Trigonal LuAgF4 from first principles

LuAgF4 was built from ScAgF4 (R-3m; itself made from CaF2 by substitution) by replacing Sc by Lu.

Method
PBE: plane-wave DFT (GPAW), gave the structure
mBJ: DFT with a model potential (VASP), at the PBE geometry
SevenNet-0: machine-learned potential, relaxed for itself
optB88-vdW: plane-wave DFT (VASP), relaxed for itself

Computing times, on virtual CPUs of a shared server
Method | k-points | One run
PBE (GPAW) | 8×8×8 | 4.5 min on 2 CPUs
optB88-vdW (VASP) | 8×8×8 | not given
mBJ (VASP) | 8×8×8 | not given
SevenNet-0 | n/a | under 1 s on 1 CPU
One run is the wall time to compute the 6-atom cell from scratch, at fixed geometry with those k-points, plus any analysis of its bands, orbitals and charges, which differs between methods.

optB88-vdW (VASP): With the Lu_3 pseudopotential, Lu's bonds to O and F come out up to about 1% shorter than in all-electron runs with the same functional, and volumes up to 4% smaller. PBE (VASP): With the Lu_3 pseudopotential, Lu's bonds to O and F come out up to about 1% shorter than in all-electron runs with the same functional, and volumes up to 4% smaller.

Structure
{"space_group": "R-3m (No. 166, hexagonal axes)", "abc_angstrom": [3.934, 3.934, 20.117], "angles": [90, 90, 120], "sites": [["F", "6c", 0, 0, 0.1438], ["F", "6c", 0, 0, 0.3932], ["Lu", "3b", 0, 0, 0.5], ["Ag", "3a", 0, 0, 0]]}

Lu has 8 F at 2.15 to 2.32 Å; Ag has 8 F at 2.57 to 2.89 Å.

Properties
Band gap (eV): PBE gives 2.23, mBJ gives 4.99, optB88-vdW gives 2.18
Formation energy (eV/atom): PBE gives −2.944, SevenNet-0 gives −3.055
Volume per atom (Å³): PBE gives 14.98, SevenNet-0 gives 14.72, optB88-vdW gives 14.15
Bulk modulus (GPa): SevenNet-0 gives 71
Harmonic-mean electron mass (m_e): PBE gives 0.563, optB88-vdW gives 0.565

In PBE the gap is indirect; the valence edge is mainly Ag d; the conduction edge is mainly Ag s. In VASP, PBE gives a volume per atom of 14.60 Å³.

Stability
At 0 K, SevenNet-0 finds no imaginary vibration in a supercell of 24 atoms.